Tetragonal YGaSiGe from first principles

This crystal was modelled from YGaGe2 (P4/mmm) by making a 1 + 1 superlattice of Ge and Si (001) planes.

Method
The geometry is from r2SCAN (our DFT code, 500 eV cutoff) under symmetry constraints. Values from the hybrid HSE06 (our DFT code), PBEsol (our DFT code) and the machine-learned potential SevenNet-0 follow a separate relaxation.

Computing times, on virtual CPUs of a shared AMD EPYC server
Method | k-points | One run
r2SCAN (our DFT code) | 9×9×5 | 47 s on 1 CPU
r2SCAN (GPAW) | 9×9×5 | not given
PBEsol (our DFT code) | 9×9×5 | 35 s on 1 CPU
r2SCAN+rVV10 (VASP) | 9×9×5 | not given
TM (VASP) | 9×9×5 | not given
HSE06 (our DFT code) | 9×9×5 | 56 s on 8 CPUs
SevenNet-0 | n/a | under 1 s on 1 CPU
One run is the wall time to compute the 8-atom cell from scratch, at fixed geometry with those k-points, plus any analysis of its bands, orbitals and charges, which differs between methods.

A machine-learned potential finds that this structure, once disturbed, distorts and gains at least 19 meV per atom. HSE06 tends to make a metal's bands too wide and its moments too large, so a GGA is often nearer to measurement. The density of states is a broadened average over interpolated bands, and can be 20% or more from the value at the Fermi level itself.

Properties
Formation energy (eV/atom): r2SCAN gives −0.360, HSE06 gives −0.385, PBEsol gives −0.470, SevenNet-0 gives −0.430
Volume per atom (Å³): r2SCAN gives 18.98, HSE06 gives 18.91, PBEsol gives 18.38, SevenNet-0 gives 19.71
Bulk modulus (GPa): HSE06 gives 81, PBEsol gives 84, SevenNet-0 gives 59
Density of states within 0.4 eV of E_F (states/eV per atom): r2SCAN gives 0.37, HSE06 gives 0.34, PBEsol gives 0.39

It has no band gap in r2SCAN. It has none in HSE06 either.

Stability
At 0 K, PBEsol finds it unstable, with imaginary vibration at the zone centre (down to 50i cm⁻¹).

Structure
data_YGaSiGe
_symmetry_space_group_name_H-M 'P4/mmm'
_symmetry_Int_Tables_number 123
_cell_length_a 4.236
_cell_length_b 4.236
_cell_length_c 8.462
_cell_angle_alpha 90
_cell_angle_beta 90
_cell_angle_gamma 90
loop_
_atom_site_label
_atom_site_fract_x
_atom_site_fract_y
_atom_site_fract_z
Ga1 0.5 0.5 0.2265
Si1 0 0.5 0
Ge1 0 0.5 0.5
Y1 0 0 0.2458